Relaxed structures: RuRh2Pd

Films of RuRh2Pd were cut with (10-10) or (11-20) faces. Each has the bulk's composition, and bare surfaces. The in-plane lattice was held at the bulk's, and all atoms relaxed.

RuRh2Pd (R-3m), relaxed in PBEsol:
{"group": "R-3m", "cell": {"a": 2.683, "c": 26.398}, "sites": [["Pd", "3b", 0, 0, 0.5], ["Rh", "6c", 0, 0, 0.2529], ["Ru", "3a", 0, 0, 0]]}

The (10-10) surface of RuRh2Pd (R-3m), 7.7 Å film, relaxed in r2SCAN:
40
Lattice="2.697 0 0 0 26.5749 0 0 0 19.9699" pbc="T T F"
Rh 1.349 15.75 6.509
Pd 1.349 22.278 6.479
Rh 1.349 2.079 6.7
Ru 1.349 8.859 6.659
Pd 0 4.388 7.348
Rh 0 10.951 7.293
Ru 0 17.754 7.367
Rh 0 24.519 7.423
Pd 1.349 13.282 7.706
Rh 1.349 19.899 7.967
Ru 1.349 0.02 8.104
Rh 1.349 6.66 8.083
Rh 0 15.563 8.739
Ru 0 8.821 8.781
Pd 0 22.168 8.811
Rh 0 2.172 8.96
Rh 1.349 10.979 9.588
Ru 1.349 17.715 9.575
Rh 1.349 24.444 9.683
Pd 1.349 4.46 9.795
Pd 0 13.257 10.175
Rh 0 19.848 10.287
Ru 0 0.001 10.395
Rh 0 6.737 10.382
Rh 1.349 15.544 11.01
Rh 1.349 2.153 11.231
Ru 1.349 8.895 11.189
Pd 1.349 22.124 11.159
Rh 0 11.056 11.887
Ru 0 17.697 11.866
Rh 0 24.393 12.003
Pd 0 4.435 12.264
Rh 1.349 19.773 12.546
Pd 1.349 13.329 12.622
Ru 1.349 26.537 12.603
Rh 1.349 6.766 12.677
Ru 0 8.857 13.311
Rh 0 15.638 13.27
Rh 0 1.967 13.461
Pd 0 22.013 13.491

The (10-10) surface of RuRh2Pd (R-3m), 7.7 Å film, relaxed in PBEsol:
40
Lattice="2.6827 0 0 0 26.3983 0 0 0 19.9699" pbc="T T F"
Rh 1.341 15.628 6.525
Pd 1.341 22.127 6.51
Rh 1.341 2.09 6.717
Ru 1.341 8.799 6.675
Rh 0 10.883 7.31
Pd 0 4.361 7.36
Ru 0 17.635 7.365
Rh 0 24.343 7.44
Pd 1.341 13.193 7.745
Rh 1.341 19.771 7.966
Ru 1.341 0.017 8.119
Rh 1.341 6.617 8.081
Rh 0 15.451 8.743
Ru 0 8.762 8.805
Pd 0 22.02 8.821
Rh 0 2.156 8.964
Rh 1.341 10.92 9.59
Ru 1.341 17.597 9.566
Rh 1.341 24.276 9.693
Pd 1.341 4.424 9.778
Pd 0 13.175 10.192
Rh 0 19.721 10.277
Ru 0 0.002 10.404
Rh 0 6.678 10.38
Rh 1.341 15.442 11.006
Pd 1.341 21.978 11.149
Rh 1.341 2.148 11.227
Ru 1.341 8.837 11.165
Rh 0 10.982 11.889
Ru 0 17.582 11.85
Rh 0 24.226 12.004
Pd 0 4.405 12.225
Rh 1.341 19.654 12.53
Pd 1.341 13.238 12.609
Ru 1.341 26.362 12.605
Rh 1.341 6.716 12.66
Ru 0 8.8 13.295
Rh 0 15.509 13.253
Rh 0 1.971 13.445
Pd 0 21.87 13.46

The (11-20) surface of RuRh2Pd (R-3m), 9.4 Å film, relaxed in r2SCAN:
28
Lattice="8.9941 0.002 0 -0.8098 4.6007 0 0 0 21.0481" pbc="T T F"
Pd 4.497 0.001 6.443
Rh 1.901 1.171 6.592
Rh 6.283 3.432 6.592
Ru -0.405 2.3 6.689
Pd 4.092 2.301 7.722
Ru 0 0 7.84
Rh 6.608 1.149 7.805
Rh 1.576 3.454 7.805
Pd 4.497 0.001 9.154
Rh 1.971 1.149 9.195
Ru -0.405 2.3 9.198
Rh 6.213 3.453 9.195
Ru 0 0 10.524
Rh 6.619 1.157 10.524
Pd 4.092 2.301 10.524
Rh 1.565 3.445 10.524
Pd 4.497 0.001 11.894
Rh 1.971 1.149 11.853
Ru -0.405 2.3 11.85
Rh 6.213 3.453 11.853
Ru 0 0 13.208
Rh 6.608 1.149 13.244
Rh 1.576 3.454 13.244
Pd 4.092 2.301 13.327
Ru -0.405 2.3 14.359
Rh 1.901 1.171 14.456
Rh 6.283 3.432 14.456
Pd 4.497 0.001 14.605

The (11-20) surface of RuRh2Pd (R-3m), 9.4 Å film, relaxed in PBEsol:
28
Lattice="8.9347 0 0 -0.8055 4.5762 0 0 0 21.0481" pbc="T T F"
Pd 4.467 0 6.478
Rh 1.903 1.162 6.613
Rh 6.226 3.414 6.613
Ru -0.403 2.288 6.698
Pd 4.065 2.288 7.744
Rh 6.557 1.139 7.824
Rh 1.572 3.437 7.824
Ru 0 0 7.851
Pd 4.467 0 9.166
Rh 1.965 1.145 9.202
Ru -0.403 2.288 9.2
Rh 6.165 3.432 9.202
Ru 0 0 10.524
Rh 6.568 1.148 10.524
Pd 4.065 2.288 10.524
Rh 1.561 3.428 10.524
Rh 1.965 1.145 11.846
Ru -0.403 2.288 11.848
Rh 6.165 3.432 11.846
Pd 4.467 0 11.882
Ru 0 0 13.197
Rh 6.557 1.139 13.224
Rh 1.572 3.437 13.224
Pd 4.065 2.288 13.304
Rh 1.903 1.162 14.435
Ru -0.403 2.288 14.35
Rh 6.226 3.414 14.435
Pd 4.467 0 14.57
